Orthorhombic NaMnH4 from first principles

This crystal was built from NaMnF4 (Pmmn; itself made from LiVF4 by substitution) by replacing F by H.

The geometry is from PBEsol (VASP, 520 eV cutoff) under symmetry constraints.

Computing times, on virtual CPUs of a shared server
Method | k-points | One run
PBEsol (VASP) | 8×8×12 | 2.6 min on 2 CPUs
One run is the wall time to compute the 6-atom cell from scratch, at fixed geometry with those k-points, plus any analysis of its bands, orbitals and charges, which differs between methods.

The density of states is a broadened average over interpolated bands, and can be 20% or more from the value at the Fermi level itself. The formation energy's elemental references include antiferromagnetic fcc Mn. Bulk NaMnH4 was computed with parallel spins. At its relaxed geometry under PBEsol, one antiparallel start ends about 265 meV per magnetic atom higher, and no other order was tried.

The crystal is orthorhombic (Cmmm). Its primitive cell in JSON:
{"lattice_angstrom": [[3.2339, -3.3861, 0.0], [3.2339, 3.3861, 0.0], [0.0, 0.0, 2.719]], "species": ["H", "H", "H", "H", "Na", "Mn"], "fractional": [[0.1572, 0.8428, 0.5], [0.8428, 0.1572, 0.5], [0.2503, 0.2503, 0.0], [0.7497, 0.7497, 0.0], [0.5, 0.5, 0.5], [0.0, 0.0, 0.0]]}

Method | Formation energy (eV/atom) | Spin moment per atom (μB) | Volume per atom (Å³) | Density of states at E_F (states/eV per atom)
PBEsol | 0.085 | 0.48 | 9.92 | 0.21

It has no band gap in PBEsol, and the states at the Fermi level are mainly Mn d.

In PBEsol it is unstable against its elements.